Relaxed structures: Pd8In2Se

In Pd8In2Se, every Pd atom was replaced by Ni or Pt. Each began in the structure of Pd8In2Se, and the atoms and the lattice relaxed within its symmetry.

Ni8In2Se (P4/mmm), held on the lattice of Pd8In2Se, relaxed in LDA (Quantum ESPRESSO):
{"group": "P4/mmm", "cell": {"a": 3.958, "c": 10.862}, "sites": [["In", "2h", 0.5, 0.5, 0.1778], ["Ni", "2f", 0, 0.5, 0], ["Ni", "2g", 0, 0, 0.1688], ["Ni", "4i", 0, 0.5, 0.3541], ["Se", "1b", 0, 0, 0.5]]}
